Relaxed structures: ScZrSnC

One point defect at a time was put into ScZrSnC: Zr-on-Sc antisite; Sc-on-Zr antisite; Sn interstitial. The perfect cell has 32 atoms. Its lattice was held, and the atoms relaxed.

A neutral Zr-on-Sc antisite in ScZrSnC (P-6m2), 32-atom cell, relaxed in r2SCAN:
{"group": "P3m1", "cell": {"a": 6.746, "c": 14.721}, "sites": [["C", "1c", "2/3", "1/3", 0.2468], ["C", "1c", "2/3", "1/3", 0.752], ["C", "3d", 0.1667, 0.3333, 0.7522], ["C", "3d", 0.168, 0.3359, 0.2488], ["Sc", "1b", "1/3", "2/3", 0.6678], ["Sc", "3d", 0.3332, 0.1666, 0.6677], ["Sc", "3d", 0.3337, 0.1669, 0.3327], ["Sn", "1a", 0, 0, 0.5001], ["Sn", "1b", "1/3", "2/3", 0.9998], ["Sn", "3d", 0.0003, 0.5001, 0.4998], ["Sn", "3d", 0.3332, 0.1666, 0.9998], ["Zr", "1a", 0, 0, 0.1663], ["Zr", "1a", 0, 0, 0.8342], ["Zr", "1b", "1/3", "2/3", 0.3318], ["Zr", "3d", 0.5001, 0.0001, 0.8343], ["Zr", "3d", 0.5009, 0.0019, 0.1652]]}

A neutral Zr-on-Sc antisite in ScZrSnC (P-6m2), 32-atom cell, relaxed in PBEsol:
{"group": "P3m1", "cell": {"a": 6.672, "c": 14.642}, "sites": [["C", "1c", "2/3", "1/3", 0.2471], ["C", "1c", "2/3", "1/3", 0.7518], ["C", "3d", 0.1667, 0.3333, 0.7519], ["C", "3d", 0.1677, 0.3355, 0.2489], ["Sc", "1b", "1/3", "2/3", 0.668], ["Sc", "3d", 0.3333, 0.1666, 0.6679], ["Sc", "3d", 0.3337, 0.1669, 0.3325], ["Sn", "1a", 0, 0, 0.5001], ["Sn", "1b", "1/3", "2/3", 0.9998], ["Sn", "3d", 0, 0.5, 0.4998], ["Sn", "3d", 0.3332, 0.1666, 0.9998], ["Zr", "1a", 0, 0, 0.1662], ["Zr", "1a", 0, 0, 0.8342], ["Zr", "1b", "1/3", "2/3", 0.3318], ["Zr", "3d", 0.5, 0, 0.8343], ["Zr", "3d", 0.5008, 0.0015, 0.1651]]}

A neutral Sc-on-Zr antisite in ScZrSnC (P-6m2), 32-atom cell, relaxed in r2SCAN:
{"group": "P3m1", "cell": {"a": 6.746, "c": 14.721}, "sites": [["C", "1c", "2/3", "1/3", 0.2469], ["C", "1c", "2/3", "1/3", 0.7523], ["C", "3d", 0.1668, 0.3335, 0.7524], ["C", "3d", 0.1684, 0.3368, 0.2475], ["Sc", "1a", 0, 0, 0.1662], ["Sc", "1b", "1/3", "2/3", 0.3338], ["Sc", "1b", "1/3", "2/3", 0.6676], ["Sc", "3d", 0.3315, 0.1658, 0.3318], ["Sc", "3d", 0.3333, 0.1666, 0.6676], ["Sn", "1a", 0, 0, 0.4997], ["Sn", "1b", "1/3", "2/3", 0.0001], ["Sn", "3d", 0.3334, 0.1667, 0.9997], ["Sn", "3d", 0.5008, 0.0017, 0.4999], ["Zr", "1a", 0, 0, 0.8343], ["Zr", "3d", 0.002, 0.501, 0.1664], ["Zr", "3d", 0.5001, 0.0002, 0.8344]]}

A neutral Sc-on-Zr antisite in ScZrSnC (P-6m2), 32-atom cell, relaxed in PBEsol:
{"group": "P3m1", "cell": {"a": 6.672, "c": 14.642}, "sites": [["C", "1c", "2/3", "1/3", 0.2473], ["C", "1c", "2/3", "1/3", 0.7521], ["C", "3d", 0.1667, 0.3334, 0.7521], ["C", "3d", 0.1682, 0.3364, 0.2477], ["Sc", "1a", 0, 0, 0.1663], ["Sc", "1b", "1/3", "2/3", 0.3335], ["Sc", "1b", "1/3", "2/3", 0.6677], ["Sc", "3d", 0.3317, 0.1659, 0.3317], ["Sc", "3d", 0.3333, 0.1666, 0.6677], ["Sn", "1a", 0, 0, 0.4997], ["Sn", "1b", "1/3", "2/3", 0.0002], ["Sn", "3d", 0.3333, 0.1667, 0.9998], ["Sn", "3d", 0.5006, 0.0012, 0.4999], ["Zr", "1a", 0, 0, 0.8342], ["Zr", "3d", 0.0018, 0.5009, 0.1663], ["Zr", "3d", 0.5001, 0.0001, 0.8344]]}

A neutral Sn interstitial in ScZrSnC (P-6m2), 32-atom cell, relaxed in r2SCAN:
{"group": "P-6", "cell": {"a": 6.746, "c": 14.721}, "sites": [["C", "2g", 0, 0, 0.2543], ["C", "6l", 0.0006, 0.5009, 0.2549], ["Sc", "2i", "2/3", "1/3", 0.1743], ["Sc", "6l", 0.1652, 0.3332, 0.17], ["Sn", "1a", 0, 0, 0], ["Sn", "1c", "1/3", "2/3", 0], ["Sn", "1f", "2/3", "1/3", 0.5], ["Sn", "3j", 0.4267, 0.3295, 0], ["Sn", "3k", 0.1655, 0.8312, 0.5], ["Zr", "2h", "1/3", "2/3", 0.3353], ["Zr", "6l", 0.332, 0.1657, 0.3363]]}

A neutral Sn interstitial in ScZrSnC (P-6m2), 32-atom cell, relaxed in PBEsol:
{"group": "P-6", "cell": {"a": 6.672, "c": 14.642}, "sites": [["C", "2g", 0, 0, 0.2536], ["C", "6l", 0.0008, 0.5012, 0.2544], ["Sc", "2i", "2/3", "1/3", 0.1742], ["Sc", "6l", 0.1645, 0.3334, 0.1696], ["Sn", "1a", 0, 0, 0], ["Sn", "1c", "1/3", "2/3", 0], ["Sn", "1f", "2/3", "1/3", 0.5], ["Sn", "3j", 0.4274, 0.33, 0], ["Sn", "3k", 0.1658, 0.8316, 0.5], ["Zr", "2h", "1/3", "2/3", 0.3352], ["Zr", "6l", 0.332, 0.1657, 0.3361]]}
